Relaxed structures: Cd2AsBr

In Cd2AsBr, every Br atom was replaced by Cl or I. Each began in the structure of Cd2AsBr, and the atoms and the lattice relaxed within its symmetry.

Cd2AsCl (R3m), relaxed in PBE+D3(BJ):
{"group": "R3m", "cell": {"a": 4.454, "c": 20.398}, "sites": [["As", "3a", 0, 0, 0.3639], ["Cd", "3a", 0, 0, 0.022], ["Cd", "3a", 0, 0, 0.4886], ["Cl", "3a", 0, 0, 0.8755]]}

Cd2AsI (R3m), held on the lattice of Cd2AsBr, relaxed in PBE+D3(BJ):
{"group": "R3m", "cell": {"a": 4.472, "c": 21.347}, "sites": [["As", "3a", 0, 0, 0.6405], ["Cd", "3a", 0, 0, 0.5218], ["Cd", "3a", 0, 0, 0.9678], ["I", "3a", 0, 0, 0.1199]]}
